MgEuNi (P213)

The starting structure is Materials Project mp-1103210.

VASP relaxed the atoms and the lattice in PBE+U, with PBE PAW potentials (Mg, Ni_pv, Eu), a 520 eV cutoff, Gaussian smearing of 0.1 eV, U = 6 eV on Eu f and 4×4×4 k-points along the computed cell's own vectors. The spins are collinear and spin–orbit coupling is left out, so no moment has an orbital part. An atom's moment is the part within a sphere round it, so the atoms' moments needn't add up to the cell's. In a test, a search of spin orders like the one below ended with antiparallel spins for three in four known antiferromagnets, and with parallel ones for seven in eight ferromagnets.

Computing times, on virtual CPUs of a shared server
Method | k-points | Work | Runs | Total CPU time
PBE+U (VASP) | 4×4×4 | 1 cell of 12 atoms, relaxed | 7 | 42 h
A total includes any relaxation, mostly from another method's geometry, and further runs for band edges, spin states, other properties or references, whose cells and meshes can differ.

The PBE+U formation energy is against the pure elements, each relaxed by the same method, and has no fitted corrections. In a test on known compounds, such values lay typically 0.05 eV per atom from measured enthalpies, and over 0.18 in one case of ten. It doesn't show whether the crystal is stable against other compounds.

The crystal is cubic, P213 (No. 198), with a = 6.707 Å. These and the sites are of the conventional cell, and the computed one has 12 atoms.

Element | Site | Position | Spin moment in PBE+U (μB)
Mg | 4a | 0.1586, 0.8414, 0.3414 | 0.00
Ni | 4a | 0.0482, 0.0482, 0.0482 | −0.10
Eu | 4a | 0.3327, 0.3327, 0.3327 | 6.75

Property | Method and value
Net spin moment of the 12-atom cell | PBE+U gives 28.57 μB
Formation energy | PBE+U gives −0.019 eV/atom
Volume | PBE+U gives 25.14 Å³ per atom

In PBE+U the state given has parallel spins, and no gap or one of under 0.1 eV. Its spins started with sizes of 1.5 μB on Ni and 7 μB on Eu. The crystal was first relaxed from a start with the spin of Eu opposed to those of the 3d metals, and two other patterns of signs were then tried at that geometry. The first state is the one given. The nearest other had antiparallel spins that cancel, and lay 5 meV per atom of Eu above it. So small a difference leaves the true order open. The relaxation kept the symmetry of the atoms and their starting spins. Any distortions of under 0.02 Å were then averaged out.